Relaxed structures: HfSnSe4

In HfSnSe4, one Hf atom in 4 was replaced by Ga or In. All runs used one cell of 24 atoms, in which the atoms and the lattice relaxed.

HfSnSe4 (P-3m1), relaxed in rev-vdW-DF2 (VASP):
{"group": "P-3m1", "cell": {"a": 3.799, "c": 12.34}, "sites": [["Hf", "1a", 0, 0, 0], ["Se", "2d", "1/3", "2/3", 0.3688], ["Se", "2d", "1/3", "2/3", 0.8741], ["Sn", "1b", 0, 0, 0.5]]}

Ga substituting for Hf in HfSnSe4 (P-3m1), 1 in 4, relaxed in rev-vdW-DF2 (VASP):
{"group": "P-3m1", "cell": {"a": 7.622, "c": 12.012}, "sites": [["Ga", "1a", 0, 0, 0], ["Hf", "3e", 0, 0.5, 0], ["Se", "2d", "1/3", "2/3", 0.365], ["Se", "2d", "1/3", "2/3", 0.87], ["Se", "6i", 0.1661, 0.3323, 0.1256], ["Se", "6i", 0.1666, 0.3331, 0.6344], ["Sn", "1b", 0, 0, 0.5], ["Sn", "3f", 0, 0.5, 0.5]]}

In substituting for Hf in HfSnSe4 (P-3m1), 1 in 4, relaxed in rev-vdW-DF2 (VASP):
{"group": "P-3m1", "cell": {"a": 7.678, "c": 11.998}, "sites": [["Hf", "3e", 0, 0.5, 0], ["In", "1a", 0, 0, 0], ["Se", "2d", "1/3", "2/3", 0.3659], ["Se", "2d", "1/3", "2/3", 0.8712], ["Se", "6i", 0.1667, 0.3333, 0.6338], ["Se", "6i", 0.1723, 0.3447, 0.1297], ["Sn", "1b", 0, 0, 0.5], ["Sn", "3f", 0, 0.5, 0.5]]}
